Relaxed structures: Cs2AgFeCl6

Films of Cs2AgFeCl6 with (110) faces were cut to different thicknesses. Each has the bulk's composition, and bare surfaces. The in-plane lattice was held at the bulk's, and all atoms relaxed.

Cs2AgFeCl6 (Fm-3m), spin-polarized, not the ground state, relaxed in PBEsol:
{"group": "Fm-3m", "cell": {"a": 10.094}, "sites": [["Ag", "4a", 0, 0, 0], ["Cl", "24e", 0, 0, 0.2634], ["Cs", "8c", 0.25, 0.25, 0.25], ["Fe", "4b", 0, 0, 0.5]]}

The (110) surface of Cs2AgFeCl6 (Fm-3m), 7.1 Å film, spin-polarized, not the ground state, relaxed in HSE06:
20
Lattice="7.3414 0 0 0 10.3823 0 0 0 19.959" pbc="T T F"
Cl 1.958 0 6.518
Cl 5.384 0 6.518
Fe 3.671 0 7.968
Cl 3.671 2.583 8.076
Cl 3.671 7.799 8.076
Cs 0 2.438 8.231
Cs 0 7.945 8.231
Ag 3.671 5.191 8.439
Cl 2.068 0 9.878
Cl 5.274 0 9.878
Cl 1.603 5.191 10.081
Cl 5.738 5.191 10.081
Ag 0 0 11.52
Cs 3.671 2.753 11.728
Cs 3.671 7.629 11.728
Cl 0 2.608 11.883
Cl 0 7.774 11.883
Fe 0 5.191 11.991
Cl 1.713 5.191 13.441
Cl 5.628 5.191 13.441

The (110) surface of Cs2AgFeCl6 (Fm-3m), 7.1 Å film, spin-polarized, not the ground state, relaxed in PBEsol:
20
Lattice="7.1374 0 0 0 10.0938 0 0 0 19.959" pbc="T T F"
Cl 1.854 0 6.526
Cl 5.283 0 6.526
Fe 3.569 0 7.931
Cl 3.569 2.583 8.043
Cl 3.569 7.511 8.043
Cs 0 2.401 8.303
Cs 0 7.693 8.303
Ag 3.569 5.047 8.472
Cl 1.997 0 9.845
Cl 5.14 0 9.845
Cl 1.571 5.047 10.114
Cl 5.566 5.047 10.114
Ag 0 0 11.487
Cs 3.569 2.646 11.656
Cs 3.569 7.448 11.656
Cl 0 2.464 11.916
Cl 0 7.63 11.916
Fe 0 5.047 12.028
Cl 1.715 5.047 13.433
Cl 5.423 5.047 13.433

The (110) surface of Cs2AgFeCl6 (Fm-3m), 7.1 Å film, spin-polarized, not the ground state, relaxed in r2SCAN:
20
Lattice="7.2719 0 0 0 10.284 0 0 0 19.959" pbc="T T F"
Cl 1.917 0 6.504
Cl 5.355 0 6.504
Fe 3.636 0 7.942
Cl 3.636 2.592 8.061
Cl 3.636 7.692 8.061
Cs 0 2.442 8.254
Cs 0 7.842 8.254
Ag 3.636 5.142 8.446
Cl 2.034 0 9.859
Cl 5.238 0 9.859
Cl 1.602 5.142 10.1
Cl 5.67 5.142 10.1
Ag 0 0 11.514
Cs 3.636 2.7 11.705
Cs 3.636 7.584 11.705
Cl 0 2.55 11.898
Cl 0 7.734 11.898
Fe 0 5.142 12.017
Cl 1.719 5.142 13.456
Cl 5.552 5.142 13.456

The (110) surface of Cs2AgFeCl6 (Fm-3m), 10.7 Å film, spin-polarized, not the ground state, relaxed in HSE06:
30
Lattice="7.3414 0 0 0 10.3823 0 0 0 23.5277" pbc="T T F"
Cl 1.981 0 6.455
Cl 5.36 0 6.455
Fe 3.671 0 7.945
Cl 3.671 2.62 8.015
Cl 3.671 7.762 8.015
Cs 0 2.402 8.138
Cs 0 7.981 8.138
Ag 3.671 5.191 8.29
Cl 2.016 0 9.791
Cl 5.325 0 9.791
Cl 1.654 5.191 10.054
Cl 5.687 5.191 10.054
Ag 0 0 11.764
Cs 3.671 2.545 11.764
Cl 0 2.768 11.764
Fe 0 5.191 11.764
Cl 0 7.614 11.764
Cs 3.671 7.838 11.764
Cl 1.654 5.191 13.474
Cl 5.687 5.191 13.474
Cl 2.016 0 13.737
Cl 5.325 0 13.737
Ag 3.671 5.191 15.238
Cs 0 2.402 15.39
Cs 0 7.981 15.39
Cl 3.671 2.62 15.512
Cl 3.671 7.762 15.512
Fe 3.671 0 15.583
Cl 1.981 0 17.073
Cl 5.36 0 17.073

The (110) surface of Cs2AgFeCl6 (Fm-3m), 10.7 Å film, spin-polarized, not the ground state, relaxed in PBEsol:
30
Lattice="7.1374 0 0 0 10.0938 0 0 0 23.5277" pbc="T T F"
Cl 1.88 0 6.55
Cl 5.257 0 6.55
Fe 3.569 0 8.001
Cl 3.569 2.587 8.039
Cl 3.569 7.507 8.039
Cs 0 2.375 8.257
Ag 3.569 5.047 8.344
Cs 0 7.719 8.257
Cl 1.945 0 9.854
Cl 5.193 0 9.854
Cl 1.635 5.047 10.068
Cl 5.502 5.047 10.068
Ag 0 0 11.764
Cs 3.569 2.493 11.764
Cl 0 2.621 11.764
Fe 0 5.047 11.764
Cl 0 7.473 11.764
Cs 3.569 7.601 11.764
Cl 1.635 5.047 13.46
Cl 5.502 5.047 13.46
Cl 1.945 0 13.673
Cl 5.193 0 13.673
Ag 3.569 5.047 15.184
Cs 0 2.375 15.271
Cs 0 7.719 15.271
Fe 3.569 0 15.527
Cl 3.569 2.587 15.489
Cl 3.569 7.507 15.489
Cl 1.88 0 16.978
Cl 5.257 0 16.978

The (110) surface of Cs2AgFeCl6 (Fm-3m), 10.7 Å film, spin-polarized, not the ground state, relaxed in r2SCAN:
30
Lattice="7.2719 0 0 0 10.284 0 0 0 23.5277" pbc="T T F"
Cl 1.94 0 6.478
Cl 5.332 0 6.478
Fe 3.636 0 7.96
Cl 3.636 2.611 8.035
Cl 3.636 7.673 8.035
Cs 0 2.406 8.179
Cs 0 7.878 8.179
Ag 3.636 5.142 8.305
Cl 1.981 0 9.82
Cl 5.291 0 9.82
Cl 1.658 5.142 10.055
Cl 5.614 5.142 10.055
Ag 0 0 11.764
Cs 3.636 2.524 11.764
Cl 0 2.713 11.764
Fe 0 5.142 11.764
Cl 0 7.571 11.764
Cs 3.636 7.76 11.764
Cl 1.658 5.142 13.472
Cl 5.614 5.142 13.472
Cl 1.981 0 13.707
Cl 5.291 0 13.707
Ag 3.636 5.142 15.223
Cs 0 2.406 15.348
Cs 0 7.878 15.348
Cl 3.636 2.611 15.493
Cl 3.636 7.673 15.493
Fe 3.636 0 15.567
Cl 1.94 0 17.05
Cl 5.332 0 17.05

The (110) surface of Cs2AgFeCl6 (Fm-3m), 14.3 Å film, spin-polarized, not the ground state, relaxed in HSE06:
40
Lattice="7.3414 0 0 0 10.3823 0 0 0 27.0964" pbc="T T F"
Cl 1.976 0 6.403
Cl 5.366 0 6.403
Fe 3.671 0 7.883
Cl 3.671 2.606 7.965
Cl 3.671 7.776 7.965
Cs 0 2.415 8.093
Cs 0 7.967 8.093
Ag 3.671 5.191 8.282
Cl 2.017 0 9.744
Cl 5.324 0 9.744
Cl 1.639 5.191 9.996
Cl 5.702 5.191 9.996
Ag 0 0 11.632
Cs 3.671 2.58 11.678
Cl 0 2.776 11.738
Cl 0 7.606 11.738
Cs 3.671 7.802 11.678
Fe 0 5.191 11.766
Cl 1.716 5.191 13.408
Cl 5.626 5.191 13.408
Cl 1.955 0 13.688
Cl 5.386 0 13.688
Fe 3.671 0 15.331
Cl 3.671 2.415 15.358
Cs 0 2.611 15.418
Cs 0 7.771 15.418
Cl 3.671 7.967 15.358
Ag 3.671 5.191 15.464
Cl 2.031 0 17.1
Cl 5.31 0 17.1
Cl 1.654 5.191 17.352
Cl 5.688 5.191 17.352
Ag 0 0 18.814
Cs 3.671 2.776 19.004
Cs 3.671 7.607 19.004
Cl 0 2.585 19.132
Cl 0 7.797 19.132
Fe 0 5.191 19.214
Cl 1.695 5.191 20.694
Cl 5.646 5.191 20.694

The (110) surface of Cs2AgFeCl6 (Fm-3m), 14.3 Å film, spin-polarized, not the ground state, relaxed in PBEsol:
40
Lattice="7.1374 0 0 0 10.0938 0 0 0 27.0964" pbc="T T F"
Cl 1.872 0 6.524
Cl 5.265 0 6.524
Fe 3.569 0 7.961
Cl 3.569 2.581 8.028
Cl 3.569 7.512 8.028
Cs 0 2.388 8.254
Cs 0 7.706 8.254
Ag 3.569 5.047 8.395
Cl 1.944 0 9.836
Cl 5.193 0 9.836
Cl 1.614 5.047 10.078
Cl 5.523 5.047 10.078
Ag 0 0 11.671
Cs 3.569 2.516 11.707
Cs 3.569 7.578 11.707
Cl 0 2.634 11.799
Fe 0 5.047 11.847
Cl 0 7.459 11.799
Cl 1.706 5.047 13.459
Cl 5.431 5.047 13.459
Cl 1.862 0 13.637
Cl 5.275 0 13.637
Fe 3.569 0 15.249
Cl 3.569 2.412 15.297
Cl 3.569 7.681 15.297
Cs 0 2.531 15.389
Ag 3.569 5.047 15.426
Cs 0 7.563 15.389
Cl 1.955 0 17.019
Cl 5.183 0 17.019
Cl 1.625 5.047 17.26
Cl 5.513 5.047 17.26
Ag 0 0 18.701
Cs 3.569 2.659 18.843
Cs 3.569 7.435 18.843
Cl 0 2.465 19.068
Fe 0 5.047 19.136
Cl 0 7.628 19.068
Cl 1.696 5.047 20.572
Cl 5.441 5.047 20.572

The (110) surface of Cs2AgFeCl6 (Fm-3m), 14.3 Å film, spin-polarized, not the ground state, relaxed in r2SCAN:
40
Lattice="7.2719 0 0 0 10.284 0 0 0 27.0964" pbc="T T F"
Cl 1.934 0 6.436
Cl 5.338 0 6.436
Fe 3.636 0 7.905
Cl 3.636 2.602 7.994
Cl 3.636 7.682 7.994
Cs 0 2.422 8.154
Cs 0 7.862 8.154
Ag 3.636 5.142 8.319
Cl 1.983 0 9.783
Cl 5.289 0 9.783
Cl 1.641 5.142 10.028
Cl 5.631 5.142 10.028
Ag 0 0 11.648
Cs 3.636 2.558 11.689
Cs 3.636 7.726 11.689
Cl 0 2.722 11.765
Fe 0 5.142 11.804
Cl 0 7.562 11.765
Cl 1.721 5.142 13.442
Cl 5.551 5.142 13.442
Cl 1.915 0 13.654
Cl 5.357 0 13.654
Fe 3.636 0 15.293
Cl 3.636 2.42 15.331
Cl 3.636 7.864 15.331
Cs 0 2.584 15.407
Ag 3.636 5.142 15.449
Cs 0 7.7 15.407
Cl 1.995 0 17.069
Cl 5.277 0 17.069
Cl 1.653 5.142 17.313
Cl 5.619 5.142 17.313
Ag 0 0 18.777
Cs 3.636 2.72 18.943
Cs 3.636 7.564 18.943
Cl 0 2.54 19.103
Cl 0 7.744 19.103
Fe 0 5.142 19.191
Cl 1.702 5.142 20.66
Cl 5.57 5.142 20.66
